Relaxed structures: Al3As2Sb

A uniaxial stress strained Al3As2Sb along [100]. Positive strain is tensile. Indices refer to the conventional cell of the ordered crystal (Imm2). On the cubic axes of the simpler crystal in which As and Sb aren't told apart, [100] is of the type <110>. The atoms and the rest of the lattice relaxed, so that the only stress is the imposed one.

Al3As2Sb (Imm2), +0.8% uniaxial strain along [100], relaxed in PBEsol (VASP):
{"group": "Imm2", "cell": {"a": 4.167, "b": 12.389, "c": 5.811}, "sites": [["Al", "2a", 0, 0, 0.975], ["Al", "4d", 0, 0.324, 0.0132], ["As", "4d", 0, 0.1687, 0.7484], ["Sb", "2b", 0, 0.5, 0.7518]]}

Al3As2Sb (Imm2), +1.6% uniaxial strain along [100], relaxed in PBEsol (VASP):
{"group": "Imm2", "cell": {"a": 4.2, "b": 12.387, "c": 5.787}, "sites": [["Al", "2a", 0, 0, 0.9757], ["Al", "4d", 0, 0.3239, 0.0138], ["As", "4d", 0, 0.1686, 0.7477], ["Sb", "2b", 0, 0.5, 0.7512]]}

Al3As2Sb (Imm2), +2.4% uniaxial strain along [100], relaxed in PBEsol (VASP):
{"group": "Imm2", "cell": {"a": 4.233, "b": 12.386, "c": 5.763}, "sites": [["Al", "2a", 0, 0, 0.9763], ["Al", "4d", 0, 0.3239, 0.0144], ["As", "4d", 0, 0.1686, 0.7471], ["Sb", "2b", 0, 0.5, 0.7506]]}

Al3As2Sb (Imm2), +2.4% uniaxial strain along [100], other dimensions held, relaxed in PBEsol (VASP):
{"group": "Imm2", "cell": {"a": 4.233, "b": 12.391, "c": 5.835}, "sites": [["Al", "2a", 0, 0, 0.9764], ["Al", "4d", 0, 0.324, 0.0142], ["As", "4d", 0, 0.1687, 0.7475], ["Sb", "2b", 0, 0.5, 0.7504]]}
